Sc2MnFeCoAl (P21/m)

This crystal was derived from Sc2Mn3Al (R-3m) by replacing 33.3% of the Mn by Co in an ordered pattern, then making a 1 + 1 superlattice of Mn and Fe (100) planes (on the ordered crystal's own axes).

Method
The geometry is from PBEsol (VASP, 500 eV cutoff) under symmetry constraints. Single-point runs followed with r2SCAN (VASP). Values from the machine-learned potential PET-OMat-S follow a separate relaxation.

Computing times, on virtual CPUs of a shared Intel Xeon server
Method | k-points | One run
PBEsol (VASP) | 7×6×4 | not given
r2SCAN (VASP) | 7×6×4 | not given
rMS-RPBEl (VASP) | 7×6×4 | not given
PET-OMat-S | n/a | under 1 s on 1 CPU
PBEsol+DMFT (w2dynamics) | 8×8×6 | 13 min on 16 CPUs
One run is the wall time to compute the 12-atom cell from scratch, at fixed geometry with those k-points, plus any analysis of its bands, orbitals and charges, which differs between methods. DMFT's k-points and times are for primitive cells, which can have fewer atoms, and one run covers its bands and all the iterations of its loop.

The formation energy's elemental references include antiferromagnetic fcc Mn. The density of states is a broadened average over interpolated bands, and can be 20% or more from the value at the Fermi level itself. Bulk Sc2MnFeCoAl (1 + 1 superlattice) was computed with parallel spins. At its relaxed geometry under PBEsol, one antiparallel start ends about 35 meV per magnetic atom higher, and no other order was tried.

Structure
The crystal is monoclinic, P21/m (No. 11), with a = 4.943 Å, b = 4.821 Å, c = 7.145 Å, β = 90.5°. Its sites are Al 2e (0.247, 1/4, 0.252); Sc 2e (0.487, 1/4, 0.628), 2e (0.010, 1/4, 0.870); Co 2e (0.748, 1/4, 0.251); Fe 2c (0, 0, 1/2); Mn 2b (1/2, 0, 0).

Properties
Property | Method and value
Formation energy (eV/atom) | PBEsol gives −0.331, PET-OMat-S gives −0.334
Spin moment per atom (μB) | PBEsol gives 0.43, r2SCAN gives 0.69
Volume per atom (Å³) | PBEsol gives 14.19, PET-OMat-S gives 14.90
Bulk modulus (GPa) | PET-OMat-S gives 84
Density of states within 0.4 eV of E_F (states/eV per atom) | PBEsol gives 0.96, r2SCAN gives 0.84

It has no band gap in PBEsol. Dynamical mean-field theory (PBEsol+DMFT in w2dynamics; U = 7.3 eV and J = 0.88 eV on Co d; U = 6.6 eV and J = 0.82 eV on Fe d; U = 6 eV and J = 0.76 eV on Mn d) describes the paramagnet at 600 K. Such results depend on U and J. The paramagnet is a metal whose quasiparticles are damped, so its mass enhancement is rough. It has a mass enhancement of 2.3 and unscreened d moments of up to 1.4 μB.

Stability
At 0 K, PET-OMat-S finds no imaginary vibration in a supercell of 48 atoms.